Relaxed structures: GaAlP2

In GaAlP2, every Ga atom was replaced by B or In. Each began in the structure of GaAlP2, and the atoms and the lattice relaxed within its symmetry.

InAlP2 (R3m), held on the lattice of GaAlP2, relaxed in PBE:
{"group": "R3m", "cell": {"a": 3.895, "c": 19.076}, "sites": [["Al", "3a", 0, 0, 0.5011], ["In", "3a", 0, 0, 0.9986], ["P", "3a", 0, 0, 0.3814], ["P", "3a", 0, 0, 0.8689]]}
